Relaxed structures: LiAgS2

A uniaxial stress strained LiAgS2 along [001]. Positive strain is tensile. Indices refer to the conventional cell of the ordered crystal (Pnnm). The atoms and the rest of the lattice relaxed, so that the only stress is the imposed one.

LiAgS2 (Pnnm), -0.75% uniaxial strain along [001], relaxed in PBEsol (GPAW):
{"group": "Pnnm", "cell": {"a": 6.096, "b": 6.686, "c": 3.521}, "sites": [["Ag", "2a", 0, 0, 0], ["Li", "2d", 0, 0.5, 0.5], ["S", "4g", 0.1997, 0.8424, 0.5]]}

LiAgS2 (Pnnm), +0.75% uniaxial strain along [001], relaxed in PBEsol (GPAW):
{"group": "Pnnm", "cell": {"a": 6.068, "b": 6.633, "c": 3.575}, "sites": [["Ag", "2a", 0, 0, 0], ["Li", "2d", 0, 0.5, 0.5], ["S", "4g", 0.1982, 0.8435, 0.5]]}

LiAgS2 (Pnnm), +1.5% uniaxial strain along [001], relaxed in PBEsol (GPAW):
{"group": "Pnnm", "cell": {"a": 6.053, "b": 6.606, "c": 3.601}, "sites": [["Ag", "2a", 0, 0, 0], ["Li", "2d", 0, 0.5, 0.5], ["S", "4g", 0.1976, 0.844, 0.5]]}

LiAgS2 (Pnnm), +1.5% uniaxial strain along [001], other dimensions held, relaxed in PBEsol (GPAW):
{"group": "Pnnm", "cell": {"a": 6.082, "b": 6.659, "c": 3.601}, "sites": [["Ag", "2a", 0, 0, 0], ["Li", "2d", 0, 0.5, 0.5], ["S", "4g", 0.196, 0.8444, 0.5]]}
